Relaxed structures: Na2ScTiO4

Biaxial strain was applied to Na2ScTiO4 in the (001) plane. Positive strain is tensile. Indices refer to the conventional cell of the ordered crystal (P2/m). On the hexagonal axes of the simpler crystal in which Sc and Ti aren't told apart, (001) is of the type {0001}. The atoms and the rest of the lattice relaxed, so that the only stress is the imposed one.

Na2ScTiO4 (P2/m), +0.8% biaxial strain in the (001) plane, spin-polarized, relaxed in r2SCAN (VASP):
{"group": "P2/m", "cell": {"a": 5.419, "b": 3.114, "c": 5.666, "beta": 108.64}, "sites": [["Na", "1a", 0, 0, 0], ["Na", "1e", 0.5, 0.5, 0], ["O", "2m", 0.2414, 0, 0.7069], ["O", "2n", 0.2706, 0.5, 0.2959], ["Sc", "1f", 0, 0.5, 0.5], ["Ti", "1g", 0.5, 0, 0.5]]}

Na2ScTiO4 (P2/m), +0.8% biaxial strain in the (001) plane, spin-polarized, relaxed in PBEsol (VASP):
{"group": "P2/m", "cell": {"a": 5.376, "b": 3.088, "c": 5.689, "beta": 108.32}, "sites": [["Na", "1a", 0, 0, 0], ["Na", "1e", 0.5, 0.5, 0], ["O", "2m", 0.2431, 0, 0.7045], ["O", "2n", 0.2711, 0.5, 0.2953], ["Sc", "1f", 0, 0.5, 0.5], ["Ti", "1g", 0.5, 0, 0.5]]}

Na2ScTiO4 (P2/m), +1.6% biaxial strain in the (001) plane, spin-polarized, relaxed in r2SCAN (VASP):
{"group": "P2/m", "cell": {"a": 5.462, "b": 3.138, "c": 5.649, "beta": 108.9}, "sites": [["Na", "1a", 0, 0, 0], ["Na", "1e", 0.5, 0.5, 0], ["O", "2m", 0.2398, 0, 0.7066], ["O", "2n", 0.2717, 0.5, 0.2977], ["Sc", "1f", 0, 0.5, 0.5], ["Ti", "1g", 0.5, 0, 0.5]]}

Na2ScTiO4 (P2/m), +1.6% biaxial strain in the (001) plane, spin-polarized, relaxed in PBEsol (VASP):
{"group": "P2/m", "cell": {"a": 5.419, "b": 3.112, "c": 5.673, "beta": 108.55}, "sites": [["Na", "1a", 0, 0, 0], ["Na", "1e", 0.5, 0.5, 0], ["O", "2m", 0.2424, 0, 0.7035], ["O", "2n", 0.2712, 0.5, 0.2963], ["Sc", "1f", 0, 0.5, 0.5], ["Ti", "1g", 0.5, 0, 0.5]]}

Na2ScTiO4 (P2/m), +2.4% biaxial strain in the (001) plane, spin-polarized, relaxed in r2SCAN (VASP):
{"group": "P2/m", "cell": {"a": 5.505, "b": 3.163, "c": 5.607, "beta": 108.86}, "sites": [["Na", "1a", 0, 0, 0], ["Na", "1e", 0.5, 0.5, 0], ["O", "2m", 0.2412, 0, 0.7024], ["O", "2n", 0.2678, 0.5, 0.2982], ["Sc", "1f", 0, 0.5, 0.5], ["Ti", "1g", 0.5, 0, 0.5]]}

Na2ScTiO4 (P2/m), +2.4% biaxial strain in the (001) plane, spin-polarized, relaxed in PBEsol (VASP):
{"group": "P2/m", "cell": {"a": 5.461, "b": 3.137, "c": 5.656, "beta": 108.78}, "sites": [["Na", "1a", 0, 0, 0], ["Na", "1e", 0.5, 0.5, 0], ["O", "2m", 0.2419, 0, 0.7025], ["O", "2n", 0.2712, 0.5, 0.2974], ["Sc", "1f", 0, 0.5, 0.5], ["Ti", "1g", 0.5, 0, 0.5]]}

Na2ScTiO4 (P2/m), +2.4% biaxial strain in the (001) plane, other dimensions held, spin-polarized, relaxed in r2SCAN (VASP):
{"group": "P2/m", "cell": {"a": 5.505, "b": 3.163, "c": 5.694, "beta": 108.81}, "sites": [["Na", "1a", 0, 0, 0], ["Na", "1e", 0.5, 0.5, 0], ["O", "2m", 0.2414, 0, 0.7006], ["O", "2n", 0.2677, 0.5, 0.3001], ["Sc", "1f", 0, 0.5, 0.5], ["Ti", "1g", 0.5, 0, 0.5]]}

Na2ScTiO4 (P2/m), +2.4% biaxial strain in the (001) plane, other dimensions held, spin-polarized, relaxed in PBEsol (VASP):
{"group": "P2/m", "cell": {"a": 5.461, "b": 3.137, "c": 5.718, "beta": 108.49}, "sites": [["Na", "1a", 0, 0, 0], ["Na", "1e", 0.5, 0.5, 0], ["O", "2m", 0.2413, 0, 0.7011], ["O", "2n", 0.2719, 0.5, 0.2988], ["Sc", "1f", 0, 0.5, 0.5], ["Ti", "1g", 0.5, 0, 0.5]]}
